Relaxed structures: Sc20TaGe11

A second Ta atom was put on Ge sites at different distances from the first, in Ta-doped Sc5Ge3. All runs used one cell of 32 atoms, in which the atoms and the lattice relaxed.

Sc20TaGe11 (Amm2), relaxed in r2SCAN:
{"group": "Amm2", "cell": {"a": 11.805, "b": 13.902, "c": 7.908}, "sites": [["Ge", "2a", 0, 0, 0.609], ["Ge", "4c", 0.2702, 0, 0.4041], ["Ge", "4d", 0, 0.1963, 0.2003], ["Ge", "4e", 0.5, 0.1943, 0.1896], ["Ge", "8f", 0.2436, 0.1968, 0.8063], ["Sc", "2a", 0, 0, 0.2424], ["Sc", "2b", 0.5, 0, 0.2303], ["Sc", "4c", 0.2574, 0, 0.7623], ["Sc", "4d", 0, 0.121, 0.8818], ["Sc", "4e", 0.5, 0.1175, 0.861], ["Sc", "8f", 0.1244, 0.1641, 0.503], ["Sc", "8f", 0.2514, 0.1214, 0.1246], ["Sc", "8f", 0.3755, 0.1745, 0.501], ["Ta", "2b", 0.5, 0, 0.5804]]}

Sc20TaGe11 (Amm2), relaxed in PBEsol:
{"group": "Amm2", "cell": {"a": 11.625, "b": 13.783, "c": 7.854}, "sites": [["Ge", "2a", 0, 0, 0.6084], ["Ge", "4c", 0.269, 0, 0.4046], ["Ge", "4d", 0, 0.1972, 0.2001], ["Ge", "4e", 0.5, 0.1948, 0.1908], ["Ge", "8f", 0.2439, 0.1973, 0.8056], ["Sc", "2a", 0, 0, 0.2422], ["Sc", "2b", 0.5, 0, 0.2306], ["Sc", "4c", 0.2556, 0, 0.7624], ["Sc", "4d", 0, 0.1207, 0.8818], ["Sc", "4e", 0.5, 0.1176, 0.8624], ["Sc", "8f", 0.1243, 0.164, 0.5023], ["Sc", "8f", 0.2511, 0.1214, 0.1243], ["Sc", "8f", 0.3751, 0.1739, 0.5011], ["Ta", "2b", 0.5, 0, 0.5811]]}

Sc10TaGe5 (C2/m), close pair, relaxed in r2SCAN:
{"group": "C2/m", "cell": {"a": 7.919, "b": 14.073, "c": 11.793, "beta": 90.11}, "sites": [["Ge", "4i", 0.0974, 0.5, 0.3522], ["Ge", "8j", 0.1893, 0.194, 0.8727], ["Ge", "8j", 0.1957, 0.1964, 0.3809], ["Sc", "4g", 0, 0.3256, 0], ["Sc", "4h", 0, 0.3428, 0.5], ["Sc", "4i", 0.2317, 0, 0.8752], ["Sc", "4i", 0.2404, 0, 0.3619], ["Sc", "8j", 0.0009, 0.3269, 0.2497], ["Sc", "8j", 0.1231, 0.1227, 0.6233], ["Sc", "8j", 0.1344, 0.1247, 0.1266], ["Ta", "4i", 0.0882, 0.5, 0.8968]]}

Sc10TaGe5 (C2/m), close pair, relaxed in PBEsol:
{"group": "C2/m", "cell": {"a": 7.865, "b": 13.911, "c": 11.605, "beta": 90.13}, "sites": [["Ge", "4i", 0.0969, 0.5, 0.3511], ["Ge", "8j", 0.1913, 0.195, 0.8746], ["Ge", "8j", 0.1962, 0.1975, 0.3818], ["Sc", "4g", 0, 0.3292, 0], ["Sc", "4h", 0, 0.3445, 0.5], ["Sc", "4i", 0.2319, 0, 0.8765], ["Sc", "4i", 0.24, 0, 0.3645], ["Sc", "8j", 0.0004, 0.3259, 0.2502], ["Sc", "8j", 0.1229, 0.1221, 0.6236], ["Sc", "8j", 0.1323, 0.124, 0.1265], ["Ta", "4i", 0.0885, 0.5, 0.8918]]}

Sc10TaGe5 (Amm2), middle pair, relaxed in r2SCAN:
{"group": "Amm2", "cell": {"a": 11.778, "b": 13.752, "c": 8.069}, "sites": [["Ge", "2a", 0, 0, 0.6053], ["Ge", "2b", 0.5, 0, 0.6253], ["Ge", "4c", 0.2359, 0, 0.3891], ["Ge", "4d", 0, 0.1966, 0.1914], ["Ge", "8f", 0.2665, 0.2011, 0.7966], ["Sc", "2a", 0, 0, 0.24], ["Sc", "2b", 0.5, 0, 0.2543], ["Sc", "4c", 0.248, 0, 0.7525], ["Sc", "4d", 0, 0.121, 0.8757], ["Sc", "4e", 0.5, 0.1183, 0.8998], ["Sc", "8f", 0.1236, 0.1701, 0.4955], ["Sc", "8f", 0.2567, 0.1223, 0.1187], ["Sc", "8f", 0.3724, 0.1545, 0.4987], ["Ta", "4e", 0.5, 0.2098, 0.2101]]}

Sc10TaGe5 (Amm2), middle pair, relaxed in PBEsol:
{"group": "Amm2", "cell": {"a": 11.588, "b": 13.659, "c": 8.0}, "sites": [["Ge", "2a", 0, 0, 0.604], ["Ge", "2b", 0.5, 0, 0.6215], ["Ge", "4c", 0.2375, 0, 0.3903], ["Ge", "4d", 0, 0.1968, 0.1928], ["Ge", "8f", 0.2647, 0.2011, 0.7971], ["Sc", "2a", 0, 0, 0.2398], ["Sc", "2b", 0.5, 0, 0.2535], ["Sc", "4c", 0.2479, 0, 0.752], ["Sc", "4d", 0, 0.1212, 0.8759], ["Sc", "4e", 0.5, 0.1191, 0.8961], ["Sc", "8f", 0.1238, 0.1699, 0.4964], ["Sc", "8f", 0.2548, 0.1222, 0.119], ["Sc", "8f", 0.3728, 0.1565, 0.4997], ["Ta", "4e", 0.5, 0.2072, 0.2091]]}

Sc10TaGe5 (Amm2), far pair, relaxed in r2SCAN:
{"group": "Amm2", "cell": {"a": 11.704, "b": 14.049, "c": 7.928}, "sites": [["Ge", "4c", 0.2498, 0, 0.4113], ["Ge", "4d", 0, 0.1946, 0.1907], ["Ge", "4e", 0.5, 0.1946, 0.1907], ["Ge", "8f", 0.25, 0.197, 0.8076], ["Sc", "2a", 0, 0, 0.2383], ["Sc", "2b", 0.5, 0, 0.2383], ["Sc", "4c", 0.25, 0, 0.7662], ["Sc", "4d", 0, 0.1196, 0.8659], ["Sc", "4e", 0.5, 0.1197, 0.866], ["Sc", "8f", 0.1238, 0.1705, 0.5021], ["Sc", "8f", 0.25, 0.124, 0.1271], ["Sc", "8f", 0.3762, 0.1704, 0.5021], ["Ta", "2a", 0, 0, 0.593], ["Ta", "2b", 0.5, 0, 0.5931]]}

Sc10TaGe5 (Amm2), far pair, relaxed in PBEsol:
{"group": "Amm2", "cell": {"a": 11.527, "b": 13.916, "c": 7.867}, "sites": [["Ge", "4c", 0.2499, 0, 0.412], ["Ge", "4d", 0, 0.1955, 0.1917], ["Ge", "4e", 0.5, 0.1955, 0.1917], ["Ge", "8f", 0.25, 0.1974, 0.8071], ["Sc", "2a", 0, 0, 0.2368], ["Sc", "2b", 0.5, 0, 0.2368], ["Sc", "4c", 0.25, 0, 0.7667], ["Sc", "4d", 0, 0.1193, 0.867], ["Sc", "4e", 0.5, 0.1193, 0.867], ["Sc", "8f", 0.1242, 0.1698, 0.5019], ["Sc", "8f", 0.25, 0.1235, 0.1268], ["Sc", "8f", 0.3758, 0.1698, 0.5019], ["Ta", "2a", 0, 0, 0.5918], ["Ta", "2b", 0.5, 0, 0.5919]]}
